Monoclinic CsTlIn2I4 from first principles

The starting structure is a calculated one from the Alexandria database (agm004782434).

r2SCAN: meta-GGA DFT (our DFT code), gave the structure
HSE06: hybrid DFT (VASP), at the r2SCAN geometry
PBEsol: plane-wave DFT (our DFT code), relaxed for itself

Computing times, on virtual CPUs of a shared AMD EPYC server
Method | k-points | One run
r2SCAN (our DFT code) | 3×5×3 | 63 s on 1 CPU
PBEsol (our DFT code) | 3×5×3 | 32 s on 1 CPU
mTASK (VASP) | 3×5×3 | not given
LAK (VASP) | 3×5×3 | not given
SCAN0 (VASP) | 2×3×2 | not given
HSE06 (VASP) | 2×3×2 | not given
One run is the wall time to compute the 8-atom cell from scratch, at fixed geometry with those k-points, plus any analysis of its bands, orbitals and charges, which differs between methods.

Spin-orbit coupling is left out of the properties listed below, though the crystal holds I and Tl. The formation energy's elemental references include the I2 molecule.

The crystal is monoclinic (P2/m). Its primitive cell in POSCAR format:
CsTlIn2I4
1.0
0 -2.9199 -8.3336
-5.089 0 0
0 8.846 0.0036
In I Cs Tl
2 4 1 1
Direct
0.5 0.5 0
0.5 0 0.5
0.2606 0 0.7425
0.7394 0 0.2575
0.2699 0.5 0.2682
0.7301 0.5 0.7318
0 0 0
0 0.5 0.5

Band gap (eV): r2SCAN gives 2.28, HSE06 gives 2.67, PBEsol gives 1.73
Formation energy (eV/atom): r2SCAN gives −0.983, PBEsol gives −0.860
Volume per atom (Å³): r2SCAN gives 46.89, PBEsol gives 43.71
Bulk modulus (GPa): PBEsol gives 16
Mean electronic permittivity: r2SCAN gives 4.72, PBEsol gives 5.61

In r2SCAN the gap is indirect; the valence edge is mainly I p and In s; the conduction edge is mainly In p and Tl p. mTASK in the program VASP disagrees on the band gap, giving 3.80 eV. SCAN0 typically makes a semiconductor's gap 0.7 eV too wide. The hybrid SCAN0 in the program VASP disagrees on the band gap, giving 3.48 eV.

At 0 K, r2SCAN finds a vibration that is very soft or unstable, though local-orbital PBEsol in the program SIESTA finds no imaginary vibration at the zone centre.